Relaxed structures: SeO3

Hydrostatic pressure was applied to SeO3. The atoms and the lattice relaxed at each pressure.

SeO3 (Cmcm), unstable to distortion according to a learned potential, relaxed in LDA (SIESTA) (doubtful: it relaxed to a cell whose proportions differ from the given one's by over 8%):
{"group": "Cmcm", "cell": {"a": 5.458, "b": 9.424, "c": 4.748}, "sites": [["O", "4c", 0, 0.0649, 0.75], ["O", "8g", 0.2447, 0.1671, 0.25], ["Se", "4c", 0, 0.2378, 0.75]]}

SeO3 (Cmcm), at 1 GPa, relaxed in HSE06+D3 (VASP):
{"group": "Cmcm", "cell": {"a": 5.645, "b": 9.841, "c": 5.351}, "sites": [["O", "4c", 0, 0.069, 0.25], ["O", "8g", 0.2417, 0.314, 0.25], ["Se", "4c", 0, 0.2297, 0.25]]}

SeO3 (Cmcm), at 1 GPa, relaxed in rev-vdW-DF2 (VASP):
{"group": "Cmcm", "cell": {"a": 5.653, "b": 9.746, "c": 5.149}, "sites": [["O", "4c", 0, 0.0702, 0.75], ["O", "8g", 0.2458, 0.3243, 0.75], ["Se", "4c", 0, 0.236, 0.75]]}

SeO3 (Cmcm), at 1 GPa, relaxed in r2SCAN+D3(BJ) (VASP):
{"group": "Cmcm", "cell": {"a": 5.585, "b": 9.723, "c": 5.123}, "sites": [["O", "4c", 0, 0.0701, 0.25], ["O", "8g", 0.2457, 0.3213, 0.25], ["Se", "4c", 0, 0.2341, 0.25]]}

SeO3 (Cmcm), at 1 GPa, relaxed in LDA (SIESTA) (doubtful: it relaxed to a cell whose proportions differ from the given one's by over 8%):
{"group": "Cmcm", "cell": {"a": 5.444, "b": 9.334, "c": 4.655}, "sites": [["O", "4c", 0, 0.0642, 0.75], ["O", "8g", 0.245, 0.1646, 0.25], ["Se", "4c", 0, 0.2386, 0.75]]}

SeO3 (Cmcm), at 2 GPa, relaxed in HSE06+D3 (VASP):
{"group": "Cmcm", "cell": {"a": 5.576, "b": 9.629, "c": 5.172}, "sites": [["O", "4c", 0, 0.0688, 0.75], ["O", "8g", 0.2439, 0.3196, 0.75], ["Se", "4c", 0, 0.2328, 0.75]]}

SeO3 (Cmcm), at 2 GPa, relaxed in rev-vdW-DF2 (VASP):
{"group": "Cmcm", "cell": {"a": 5.617, "b": 9.561, "c": 4.993}, "sites": [["O", "4c", 0, 0.0698, 0.75], ["O", "8g", 0.2466, 0.3294, 0.75], ["Se", "4c", 0, 0.2386, 0.75]]}

SeO3 (Cmcm), at 2 GPa, relaxed in r2SCAN+D3(BJ) (VASP):
{"group": "Cmcm", "cell": {"a": 5.55, "b": 9.542, "c": 4.991}, "sites": [["O", "4c", 0, 0.0694, 0.75], ["O", "8g", 0.2465, 0.3257, 0.75], ["Se", "4c", 0, 0.2362, 0.75]]}

SeO3 (Cmcm), at 2 GPa, relaxed in LDA (SIESTA) (doubtful: it relaxed to a cell whose proportions differ from the given one's by over 8%):
{"group": "Cmcm", "cell": {"a": 5.432, "b": 9.266, "c": 4.578}, "sites": [["O", "4c", 0, 0.0637, 0.75], ["O", "8g", 0.2452, 0.1626, 0.25], ["Se", "4c", 0, 0.2392, 0.75]]}

SeO3 (Cmcm), at 4 GPa, relaxed in HSE06+D3 (VASP):
{"group": "Cmcm", "cell": {"a": 5.494, "b": 9.39, "c": 4.929}, "sites": [["O", "4c", 0, 0.0684, 0.75], ["O", "8g", 0.2463, 0.3262, 0.75], ["Se", "4c", 0, 0.236, 0.75]]}

SeO3 (Cmcm), at 4 GPa, relaxed in rev-vdW-DF2 (VASP):
{"group": "Cmcm", "cell": {"a": 5.586, "b": 9.323, "c": 4.777}, "sites": [["O", "4c", 0, 0.0693, 0.75], ["O", "8g", 0.2467, 0.3362, 0.75], ["Se", "4c", 0, 0.2419, 0.75]]}

SeO3 (Cmcm), at 4 GPa, relaxed in r2SCAN+D3(BJ) (VASP):
{"group": "Cmcm", "cell": {"a": 5.513, "b": 9.317, "c": 4.799}, "sites": [["O", "4c", 0, 0.0689, 0.75], ["O", "8g", 0.247, 0.332, 0.75], ["Se", "4c", 0, 0.2394, 0.75]]}

SeO3 (Cmcm), at 4 GPa, relaxed in LDA (SIESTA) (doubtful: it relaxed to a cell whose proportions differ from the given one's by over 8%):
{"group": "Cmcm", "cell": {"a": 5.41, "b": 9.161, "c": 4.464}, "sites": [["O", "4c", 0, 0.0624, 0.75], ["O", "8g", 0.2456, 0.1598, 0.25], ["Se", "4c", 0, 0.2397, 0.75]]}
